Relaxed structures: La3Hg

In La3Hg, every La atom was replaced by Ce or Nd. Each began in the structure of La3Hg, and the atoms and the lattice relaxed within its symmetry.

La3Hg (I4/mmm), unstable to distortion according to a learned potential, relaxed in PBEsol (VASP):
{"group": "I4/mmm", "cell": {"a": 4.836, "c": 10.09}, "sites": [["Hg", "2a", 0, 0, 0], ["La", "2b", 0, 0, 0.5], ["La", "4d", 0, 0.5, 0.25]]}

La3Hg (I4/mmm), unstable to distortion according to a learned potential, relaxed in LAK (VASP):
{"group": "I4/mmm", "cell": {"a": 5.04, "c": 10.888}, "sites": [["Hg", "2a", 0, 0, 0], ["La", "2b", 0, 0, 0.5], ["La", "4d", 0, 0.5, 0.25]]}

Ce3Hg (I4/mmm), spin-polarized, unstable to distortion according to a learned potential, relaxed in PBEsol (VASP):
{"group": "I4/mmm", "cell": {"a": 4.59, "c": 9.405}, "sites": [["Ce", "2b", 0, 0, 0.5], ["Ce", "4d", 0, 0.5, 0.25], ["Hg", "2a", 0, 0, 0]]}
